Relaxed structures: LaCN2F

In LaCN2F, one N atom in 20 was replaced by P or As. All runs used one cell of 50 atoms, in which the atoms and the lattice relaxed.

P substituting for N in LaCN2F (Cmcm), 1 in 20, relaxed in PBEsol:
50
Lattice="-0.0024 -8.9197 -0.0253 -1.9106 4.4371 -7.8758 9.5422 -4.4569 -0.0087" pbc="T T T"
C 3.829 -0.016 -7.877
C 5.686 -4.475 -7.829
C 0.008 -0.018 -7.795
N 2.004 -5.616 -7.562
N 7.547 -1.127 -7.571
N 3.818 -1.172 -7.462
N 5.692 -5.629 -7.401
N 0.008 -1.167 -7.359
La -0.009 2.595 -6.121
F -0.002 -3.799 -6.041
F 7.584 -3.521 -6.031
F 1.964 0.877 -6
F 5.706 -8.146 -5.912
La 7.58 -6.584 -5.934
La 3.782 -6.52 -5.889
F 3.825 -3.635 -5.894
La 1.97 -2.091 -5.92
La 5.742 -2.008 -5.905
N 7.638 -10.063 -4.448
N 1.902 -5.609 -4.427
N 5.745 -5.609 -4.362
N -0.009 -1.529 -4.44
N 3.789 -1.136 -4.337
C -0.002 -0.377 -4.064
C 7.618 -8.93 -3.979
C 1.918 -4.47 -3.968
C 3.773 -8.906 -3.921
C 5.758 -4.452 -3.94
P 0.015 1.185 -3.615
N 3.777 -7.754 -3.486
N 7.599 -7.791 -3.515
N 1.933 -3.33 -3.506
N 5.755 -3.296 -3.516
F 5.686 -9.677 -2.008
La 5.76 -6.897 -1.998
F 7.622 -5.423 -1.975
F 3.849 -5.19 -1.961
La 3.799 -2.48 -1.993
La 7.522 -11.21 -1.889
La 2.006 -6.74 -1.856
F 0.004 -5.191 -1.94
La -0.011 -2.525 -1.937
F 1.918 -0.989 -1.9
N 7.589 -7.774 -0.407
N -0.025 -7.678 -0.436
N 3.848 -7.709 -0.419
N 1.921 -3.322 -0.393
N 5.746 -3.295 -0.416
C 9.482 -13.313 -0.096
C 3.884 -8.886 -0.06

P substituting for N in LaCN2F (Cmcm), 1 in 20, relaxed in r2SCAN (second run):
50
Lattice="0.0011 -8.8201 -0.0213 -1.9482 4.3922 -7.9859 9.7208 -4.4109 -0.0061" pbc="T T T"
C 5.774 -4.427 -7.963
C 3.908 -0.022 -7.989
C 0.008 -0.003 -7.928
N 7.686 -1.139 -7.655
N 2.04 -5.566 -7.635
N 3.933 -1.166 -7.562
N 5.751 -5.568 -7.52
N 0.016 -1.148 -7.5
La -0.012 2.6 -6.202
F -0.002 -3.749 -6.148
F 7.684 -3.67 -6.104
F 2.039 0.709 -6.068
F 5.814 -8.048 -5.997
La 3.855 -6.447 -5.96
La 7.705 -6.405 -6.03
F 3.9 -3.611 -5.975
La 2.024 -1.99 -6.013
La 5.846 -2.005 -5.982
N 7.759 -9.933 -4.536
N 1.958 -5.519 -4.505
N -0.003 -1.494 -4.521
N 5.82 -5.547 -4.419
N 3.893 -1.129 -4.399
C 0.002 -0.355 -4.135
C 3.878 -8.812 -3.966
C 7.753 -8.814 -4.048
C 1.964 -4.4 -4.015
C 5.834 -4.403 -3.981
P 0.014 1.202 -3.672
N 7.75 -7.689 -3.563
N 3.87 -7.673 -3.518
N 1.968 -3.274 -3.531
N 5.84 -3.26 -3.544
F 5.807 -9.55 -2.02
La 5.876 -6.829 -2.024
F 7.756 -5.273 -1.995
F 0.008 -5.118 -1.957
F 3.9 -5.137 -1.968
La -0.012 -2.496 -1.968
La 3.866 -2.449 -2.012
La 7.659 -11.147 -1.905
La 2.054 -6.769 -1.855
F 1.978 -0.839 -1.902
N 7.749 -7.691 -0.439
N -0.046 -7.603 -0.406
N 3.964 -7.634 -0.401
N 1.948 -3.259 -0.396
N 5.825 -3.268 -0.429
C 3.981 -8.799 -0.028
C 9.648 -4.364 -0.037

As substituting for N in LaCN2F (Cmcm), 1 in 20, relaxed in HSE06:
50
Lattice="-0.0044 -9.1243 -0.0214 -1.9288 4.542 -7.9531 9.6233 -4.5573 -0.0034" pbc="T T T"
C 5.714 -4.587 -7.889
C 0.012 -0.014 -7.838
N 7.594 -1.11 -7.673
N 2.028 -5.698 -7.645
N 5.726 -5.731 -7.46
N 3.859 -1.152 -7.55
N 0 -1.159 -7.415
La -0.025 2.734 -6.22
F -0.03 -3.858 -6.114
F 7.64 -3.461 -6.125
F 2.028 0.933 -6.077
F 5.736 -8.26 -5.956
La 7.626 -6.756 -5.989
La 2.009 -2.091 -5.98
La 5.786 -2.031 -5.959
La 3.805 -6.684 -5.936
F 3.866 -3.575 -5.946
N 7.671 -10.244 -4.494
N 1.95 -5.682 -4.494
N -0.022 -1.597 -4.469
N 5.798 -5.703 -4.391
N 3.809 -1.113 -4.353
C -0.007 -0.463 -4.108
C 7.658 -9.127 -4.016
C 1.955 -4.56 -4.023
C 5.806 -4.553 -3.974
C 3.8 -9.098 -3.932
As 0.037 1.225 -3.681
N 5.798 -3.405 -3.554
N 3.812 -7.955 -3.5
N 7.648 -8 -3.546
N 1.957 -3.433 -3.55
F 5.716 -9.98 -2.027
La 5.814 -7.064 -2.015
F 7.713 -5.671 -1.999
F 3.884 -5.368 -1.967
La 3.828 -2.557 -2.019
La 7.57 -11.456 -1.883
F 0.015 -5.336 -1.936
La -0.014 -2.656 -1.926
F 1.913 -1.137 -1.906
La 2.039 -6.88 -1.83
N 7.633 -8.003 -0.394
N -0.046 -7.874 -0.409
N 3.889 -7.906 -0.393
N 1.952 -3.431 -0.353
N 5.805 -3.402 -0.428
C 9.543 -13.609 -0.095
C 3.927 -9.079 -0.049
C 5.799 -4.55 -0.013

As substituting for N in LaCN2F (Cmcm), 1 in 20, relaxed in PBEsol:
50
Lattice="-0.0078 -9.0127 -0.026 -1.9122 4.4814 -7.8842 9.54 -4.4979 -0.004" pbc="T T T"
C 5.668 -4.526 -7.817
C 0.004 -0.016 -7.773
N 2.016 -5.654 -7.579
N 7.52 -1.111 -7.604
N 3.823 -1.162 -7.481
N 5.678 -5.682 -7.389
N -0.011 -1.167 -7.339
La -0.025 2.675 -6.175
F -0.033 -3.843 -6.078
F 7.584 -3.457 -6.068
F 2.002 0.875 -6.029
F 5.683 -8.217 -5.907
La 7.562 -6.696 -5.935
La 3.77 -6.616 -5.89
F 3.827 -3.584 -5.892
La 1.982 -2.076 -5.92
La 5.733 -2.018 -5.907
N 7.627 -10.152 -4.46
N 1.904 -5.648 -4.457
N 5.743 -5.658 -4.361
N -0.033 -1.635 -4.439
N 3.78 -1.121 -4.318
C -0.013 -0.483 -4.075
C 7.597 -9.024 -3.977
C 1.925 -4.513 -3.989
C 3.759 -8.984 -3.899
C 5.761 -4.497 -3.943
As 0.051 1.196 -3.648
N 7.572 -7.891 -3.498
N 3.763 -7.83 -3.466
N 1.942 -3.377 -3.513
N 5.762 -3.339 -3.521
F 5.662 -9.803 -2.012
La 5.756 -6.959 -1.992
F 7.63 -5.546 -1.981
F 3.857 -5.251 -1.953
La 3.801 -2.509 -1.999
La 7.508 -11.284 -1.884
F 0.007 -5.247 -1.937
La -0.016 -2.587 -1.924
F 1.908 -1.075 -1.89
La 2.016 -6.761 -1.823
N 7.571 -7.871 -0.394
N 3.845 -7.779 -0.394
N -0.043 -7.749 -0.439
N 1.933 -3.368 -0.373
N 5.761 -3.327 -0.423
C 9.456 -13.431 -0.112
C 3.891 -8.963 -0.052
C 5.751 -4.487 -0.011

As substituting for N in LaCN2F (Cmcm), 1 in 20, relaxed in r2SCAN (second run):
50
Lattice="0.0008 -8.8432 -0.0186 -1.9539 4.4057 -8.0188 9.7361 -4.4225 -0.0015" pbc="T T T"
C 5.764 -4.436 -7.982
C 3.925 -0.02 -8.023
C 0.008 0.005 -7.941
N 2.065 -5.575 -7.674
N 7.674 -1.133 -7.7
N 3.953 -1.161 -7.59
N 5.737 -5.576 -7.532
N 0.016 -1.139 -7.511
La -0.017 2.657 -6.276
F -0.004 -3.758 -6.222
La 7.694 -6.412 -6.054
F 7.664 -3.686 -6.136
F 2.077 0.692 -6.107
F 5.815 -8.05 -6.01
La 3.854 -6.473 -5.971
F 3.911 -3.59 -5.99
La 2.047 -1.984 -6.04
La 5.854 -2.008 -5.999
N 7.771 -9.936 -4.587
N 1.958 -5.502 -4.559
N -0.005 -1.588 -4.551
N 5.821 -5.552 -4.427
N 3.9 -1.121 -4.404
C 0.001 -0.455 -4.167
C 7.757 -8.83 -4.07
C 3.878 -8.828 -3.965
C 1.971 -4.399 -4.035
C 5.843 -4.408 -3.988
As 0.023 1.22 -3.711
N 7.749 -7.717 -3.559
N 3.866 -7.69 -3.513
N 1.981 -3.285 -3.521
N 5.854 -3.265 -3.549
F 5.806 -9.575 -2.029
La 5.887 -6.841 -2.031
F 7.773 -5.32 -1.994
F 3.904 -5.156 -1.96
F 0.007 -5.128 -1.95
La -0.018 -2.522 -1.959
La 3.872 -2.458 -2.018
La 7.656 -11.147 -1.891
F 1.987 -0.852 -1.873
La 2.071 -6.785 -1.818
N 3.989 -7.65 -0.388
N 7.75 -7.721 -0.437
N -0.068 -7.613 -0.393
N 1.954 -3.269 -0.382
N 5.842 -3.282 -0.436
C 4.012 -8.819 -0.025
C 9.639 -4.367 -0.037
